Orthorhombic RuPt4NiSi4 from first principles

This crystal was derived from RuPt4NiGe4 (Amm2; itself made from Pt3Ge2 by substitution) by replacing Ge by Si.

How was it computed?
Structure relaxed by r2SCAN in a DFT program. Relaxed separately: the hybrid HSE06, PBEsol and the machine-learned potential PET-OMat-S.

Computing times, on virtual CPUs of a shared AMD EPYC server
Method | k-points | One run
r2SCAN | 4×9×9 | 1.9 min on 1 CPU
PBEsol | 4×9×9 | 80 s on 1 CPU
r2SCAN (second run) | 4×9×9 | 83 s on 1 CPU
HSE12s | 4×9×9 | 94 s on 8 CPUs
HSE06 | 4×9×9 | 82 s on 8 CPUs
PET-OMat-S | n/a | under 1 s on 1 CPU
One run is the wall time to compute the 10-atom cell from scratch, at fixed geometry with those k-points, plus any analysis of its bands, orbitals and charges, which differs between methods.

The properties listed below are for a state with no moment on Ni. HSE06 tends to make a metal's bands too wide and its moments too large, so a GGA is often nearer to measurement. The density of states is a broadened average over interpolated bands, and can be 20% or more from the value at the Fermi level itself.

What does the calculation predict?
Formation energy (eV/atom): r2SCAN gives −0.578, HSE06 gives −0.689, PBEsol gives −0.611, PET-OMat-S gives −0.562
Volume per atom (Å³): r2SCAN gives 14.27, HSE06 gives 14.08, PBEsol gives 14.10, PET-OMat-S gives 14.48
Bulk modulus (GPa): r2SCAN gives 206, PBEsol gives 209, PET-OMat-S gives 190
Density of states at E_F (states/eV per atom): r2SCAN gives 0.40, HSE06 gives 0.26, PBEsol gives 0.41
Shear modulus (GPa): r2SCAN gives 64, PBEsol gives 62, PET-OMat-S gives 61
Debye temperature from elasticity (K): r2SCAN gives 315, PBEsol gives 310, PET-OMat-S gives 310

It has no band gap in r2SCAN. It has none in HSE12s or HSE06 either. With 5×12×12 k-points in place of 4×9×9, r2SCAN gives a density of states at E_F of 0.45 states/eV per atom.

What is known of its stability?
At 0 K, PBEsol finds no imaginary vibration at the zone centre.

Where are the atoms?
The crystal is orthorhombic, Amm2 (No. 38), with a = 7.348 Å, b = 3.191 Å, c = 12.171 Å. Its sites are Ni 2a (0, 0, 0.0368); Si 4c (0.245, 0, 0.5005), 2a (0, 0, 0.2358), 2b (1/2, 0, 0.7657); Ru 2b (1/2, 0, 0.9621); Pt 4c (0.186, 0, 0.8432), 4c (0.305, 0, 0.1561).